Relaxed structures: InGaNAs

Biaxial strain was applied to InGaNAs in the (100) plane. Positive strain is tensile. Indices refer to the conventional cell of the ordered crystal (Pmm2). The atoms and the rest of the lattice relaxed, so that the only stress is the imposed one.

InGaNAs (Pmm2), -1% biaxial strain in the (100) plane, relaxed in PBEsol (Quantum ESPRESSO):
{"group": "Pmm2", "cell": {"a": 3.585, "b": 3.815, "c": 5.399}, "sites": [["As", "1a", 0, 0, 0.9685], ["Ga", "1b", 0, 0.5, 0.7013], ["In", "1c", 0.5, 0, 0.3113], ["N", "1d", 0.5, 0.5, 0.5188]]}

InGaNAs (Pmm2), -2% biaxial strain in the (100) plane, relaxed in PBEsol (Quantum ESPRESSO):
{"group": "Pmm2", "cell": {"a": 3.629, "b": 3.776, "c": 5.344}, "sites": [["As", "1a", 0, 0, 0.9706], ["Ga", "1b", 0, 0.5, 0.7005], ["In", "1c", 0.5, 0, 0.3088], ["N", "1d", 0.5, 0.5, 0.5201]]}

InGaNAs (Pmm2), -3% biaxial strain in the (100) plane, relaxed in PBEsol (Quantum ESPRESSO):
{"group": "Pmm2", "cell": {"a": 3.673, "b": 3.738, "c": 5.29}, "sites": [["As", "1a", 0, 0, 0.9726], ["Ga", "1b", 0, 0.5, 0.6994], ["In", "1c", 0.5, 0, 0.3063], ["N", "1d", 0.5, 0.5, 0.5217]]}

InGaNAs (Pmm2), -3% biaxial strain in the (100) plane, other dimensions held, relaxed in PBEsol (Quantum ESPRESSO):
{"group": "Pmm2", "cell": {"a": 3.542, "b": 3.738, "c": 5.29}, "sites": [["As", "1a", 0, 0, 0.969], ["Ga", "1b", 0, 0.5, 0.7004], ["In", "1c", 0.5, 0, 0.311], ["N", "1d", 0.5, 0.5, 0.5196]]}
